Zn4CdS3Te2 (P1)

Zn4CdS3Te2 was derived from Zn5S3Se2 (C2; itself made from ZnS by substitution) by replacing Se by Te, then replacing 20% of the Zn by Cd in an ordered pattern.

r2SCAN: meta-GGA DFT (our DFT code), gave the structure
HSE06: hybrid DFT (our DFT code), at the r2SCAN geometry
PBEsol: plane-wave DFT (our DFT code), relaxed for itself

Computing times, on virtual CPUs of a shared AMD EPYC server
Method | k-points | One run
r2SCAN (our DFT code) | 5×5×4 | 3.8 min on 1 CPU
PBEsol (our DFT code) | 5×5×4 | 2.8 min on 1 CPU
GLLB-SC (GPAW) | 5×5×4 | not given
HSE06 (our DFT code) | 3×3×2 | 94 s on 1 CPU
DD-r2SCANH+SOC (our DFT code) | 3×3×2 | 5.5 min on 4 CPUs
One run is the wall time to compute the 10-atom cell from scratch, at fixed geometry with those k-points, plus any analysis of its bands, orbitals and charges, which differs between methods. One run of DD-r2SCANH+SOC (our DFT code) leaves out the run for its permittivity.

Spin-orbit coupling is left out of the properties listed below, though the crystal holds Te. The formation energy's elemental references include the S8 molecule.

Band gap (eV): r2SCAN gives 1.79, HSE06 gives 2.29, PBEsol gives 1.25
Formation energy (eV/atom): r2SCAN gives −0.758, PBEsol gives −0.595
Volume per atom (Å³): r2SCAN gives 23.90, PBEsol gives 23.35
Mean static permittivity: r2SCAN gives 10.0

In r2SCAN the gap is direct; the valence edge is mainly Te p and S p; the conduction edge is mainly Zn s and S s.

At 0 K, r2SCAN finds no imaginary vibration at the zone centre. Its r2SCAN energy of mixing from Zn5S3Te2 and Cd5S3Te2 in the C2 structure is +8 meV/atom.

The crystal is triclinic (P1). Its primitive cell in JSON:
{"lattice_angstrom": [[-2.8518, 6.417, 0.004], [2.9219, 6.4485, 0.0072], [-0.0385, -6.4323, -6.4411]], "species": ["S", "S", "S", "Cd", "Zn", "Zn", "Zn", "Zn", "Te", "Te"], "fractional": [[0.4592, 0.7569, 0.311], [0.2514, 0.5127, 0.6858], [0.8285, 0.1615, 0.4845], [0.1786, 0.9743, 0.7728], [0.0279, 0.8282, 0.233], [0.8114, 0.5669, 0.572], [0.5492, 0.4477, 0.0021], [0.4277, 0.1805, 0.4172], [0.6747, 0.9446, 0.8987], [0.0414, 0.3766, 0.1229]]}